Relaxed structures: Pt6AuIn

One point defect at a time was put into Pt6AuIn: Pt-on-In antisite; Pt-on-Au antisite; C interstitial. The perfect cell has 32 atoms. Its lattice was held, and the atoms relaxed.

Pt6AuIn (P4/mmm), relaxed in r2SCAN (VASP):
{"group": "P4/mmm", "cell": {"a": 3.998, "c": 8.023}, "sites": [["Au", "1c", 0.5, 0.5, 0], ["In", "1d", 0.5, 0.5, 0.5], ["Pt", "1a", 0, 0, 0], ["Pt", "1b", 0, 0, 0.5], ["Pt", "4i", 0, 0.5, 0.2506]]}

Pt6AuIn (P4/mmm), relaxed in PBEsol (VASP):
{"group": "P4/mmm", "cell": {"a": 3.967, "c": 7.972}, "sites": [["Au", "1c", 0.5, 0.5, 0], ["In", "1d", 0.5, 0.5, 0.5], ["Pt", "1a", 0, 0, 0], ["Pt", "1b", 0, 0, 0.5], ["Pt", "4i", 0, 0.5, 0.2498]]}

A neutral Pt-on-In antisite in Pt6AuIn (P4/mmm), 32-atom cell, relaxed in r2SCAN (VASP):
{"group": "I4/mmm", "cell": {"a": 7.995, "c": 16.047}, "sites": [["Au", "4d", 0, 0.5, 0.25], ["Au", "4e", 0, 0, 0.2499], ["In", "2a", 0, 0, 0], ["In", "4c", 0, 0.5, 0], ["Pt", "2b", 0, 0, 0.5], ["Pt", "8f", 0.25, 0.25, 0.25], ["Pt", "8h", 0.2489, 0.2489, 0.5], ["Pt", "16n", 0, 0.2483, 0.3762], ["Pt", "16n", 0, 0.2505, 0.1247]]}

A neutral Pt-on-In antisite in Pt6AuIn (P4/mmm), 32-atom cell, relaxed in PBEsol (VASP):
{"group": "I4/mmm", "cell": {"a": 7.934, "c": 15.945}, "sites": [["Au", "4d", 0, 0.5, 0.25], ["Au", "4e", 0, 0, 0.2498], ["In", "2a", 0, 0, 0], ["In", "4c", 0, 0.5, 0], ["Pt", "2b", 0, 0, 0.5], ["Pt", "8f", 0.25, 0.25, 0.25], ["Pt", "8h", 0.2486, 0.2486, 0.5], ["Pt", "16n", 0, 0.2481, 0.3759], ["Pt", "16n", 0, 0.2506, 0.125]]}

A neutral Pt-on-Au antisite in Pt6AuIn (P4/mmm), 32-atom cell, relaxed in r2SCAN (VASP):
{"group": "I4/mmm", "cell": {"a": 7.995, "c": 16.047}, "sites": [["Au", "2a", 0, 0, 0], ["Au", "4c", 0, 0.5, 0], ["In", "4d", 0, 0.5, 0.25], ["In", "4e", 0, 0, 0.2493], ["Pt", "2b", 0, 0, 0.5], ["Pt", "8f", 0.25, 0.25, 0.25], ["Pt", "8h", 0.2483, 0.2483, 0.5], ["Pt", "16n", 0, 0.2476, 0.3756], ["Pt", "16n", 0, 0.2506, 0.1252]]}

A neutral Pt-on-Au antisite in Pt6AuIn (P4/mmm), 32-atom cell, relaxed in PBEsol (VASP):
{"group": "I4/mmm", "cell": {"a": 7.934, "c": 15.945}, "sites": [["Au", "2b", 0, 0, 0.5], ["Au", "4c", 0, 0.5, 0], ["In", "4d", 0, 0.5, 0.25], ["In", "4e", 0, 0, 0.2506], ["Pt", "2a", 0, 0, 0], ["Pt", "8f", 0.25, 0.25, 0.25], ["Pt", "8h", 0.2485, 0.2485, 0], ["Pt", "16n", 0, 0.2477, 0.124], ["Pt", "16n", 0, 0.2506, 0.3752]]}

A neutral C interstitial in Pt6AuIn (P4/mmm), 32-atom cell, relaxed in r2SCAN (VASP):
{"group": "I4mm", "cell": {"a": 7.995, "c": 16.047}, "sites": [["Au", "8c", 0.2478, 0.2478, 0.997], ["C", "2a", 0, 0, 0.6167], ["In", "8c", 0.2476, 0.2476, 0.2493], ["Pt", "2a", 0, 0, 0.2485], ["Pt", "2a", 0, 0, 0.4905], ["Pt", "2a", 0, 0, 0.7495], ["Pt", "2a", 0, 0, 0.9986], ["Pt", "4b", 0, 0.5, 0.2484], ["Pt", "4b", 0, 0.5, 0.4967], ["Pt", "8d", 0, 0.2484, 0.1236], ["Pt", "8d", 0, 0.2493, 0.8727], ["Pt", "8d", 0, 0.252, 0.3721], ["Pt", "8d", 0, 0.258, 0.6231]]}

A neutral C interstitial in Pt6AuIn (P4/mmm), 32-atom cell, relaxed in PBEsol (VASP):
{"group": "I4mm", "cell": {"a": 7.934, "c": 15.945}, "sites": [["Au", "8c", 0.248, 0.248, 0.997], ["C", "2a", 0, 0, 0.6181], ["In", "8c", 0.2476, 0.2476, 0.2492], ["Pt", "2a", 0, 0, 0.2485], ["Pt", "2a", 0, 0, 0.4912], ["Pt", "2a", 0, 0, 0.7498], ["Pt", "2a", 0, 0, 0.998], ["Pt", "4b", 0, 0.5, 0.2485], ["Pt", "4b", 0, 0.5, 0.4965], ["Pt", "8d", 0, 0.248, 0.123], ["Pt", "8d", 0, 0.2496, 0.873], ["Pt", "8d", 0, 0.2517, 0.3725], ["Pt", "8d", 0, 0.2587, 0.6226]]}
